BiGaO3 (Cm)

The starting structure is a calculated one from the Open Quantum Materials Database.

We optimised the atoms and lattice with plane-wave HSE06 in VASP, keeping the symmetry. We then ran MS2 (VASP) on the result. For comparison we relaxed it with r2SCAN (VASP) and the machine-learned potential MACE-MPA-0.

Computing times, on virtual CPUs of a shared Intel Xeon server
Method | k-points | One run
HSE06 (VASP) | 5×5×4 | 5.4 min on 16 CPUs
r2SCAN (VASP) | 7×7×5 | 2.3 min on 1 CPU
MS2 (VASP) | 7×7×5 | 2.4 min on 1 CPU
HSEsol (VASP) | 4×4×3 | 4.8 min on 2 CPUs
MACE-MPA-0 | n/a | under 1 s on 1 CPU
One run is the wall time to compute the 5-atom cell from scratch, at fixed geometry with those k-points, plus any analysis of its bands, orbitals and charges, which differs between methods. Semilocal runs correct the energies, forces and stresses of HSE06 (VASP) for a coarse k-mesh, and a single run's time leaves them out.

Spin-orbit coupling is left out of the properties listed below, though the crystal holds Bi. The HSE06 k-mesh is coarse, which can put its gap about 0.05 eV off.

Property | HSE06 | r2SCAN | MACE-MPA-0 | MS2
Band gap (eV) | 3.45 | 2.61 | n/a | 2.37
Formation energy (eV/atom) | −1.557 | −1.703 | −1.701 | n/a
Volume per atom (Å³) | 13.18 | 13.07 | 13.75 | n/a
Harmonic-mean electron mass (m_e) | n/a | 0.384 | n/a | 0.382
Harmonic-mean hole mass (m_e) | n/a | 0.96 | n/a | 1.08
Highest TO phonon at Γ (cm⁻¹) | n/a | n/a | 582 | n/a

In HSE06 the gap is indirect; the conduction edge is mainly Bi p. AK13 in the program VASP disagrees on the harmonic-mean electron mass, giving 0.511 m_e.

A sample of this composition has been made, with a cell that fits Pcca (Belik et al., 2006).

At 0 K, PBEsol in the program Quantum ESPRESSO finds it unstable against strain.

The crystal is monoclinic (Cm). Its primitive cell in extended XYZ format, in Å:
5
Lattice="2.6317 -2.616 -0.0466 2.6317 2.616 -0.0466 -0.1936 0 4.7894" pbc="T T T"
O 3 0 4.067
O 1.645 -1.328 1.607
O 1.645 1.328 1.607
Ga 2.917 0 2.247
Bi 0.078 0 0.221

Ga has 5 O at 1.82 to 1.99 Å; Bi has 7 O at 2.20 to 2.81 Å.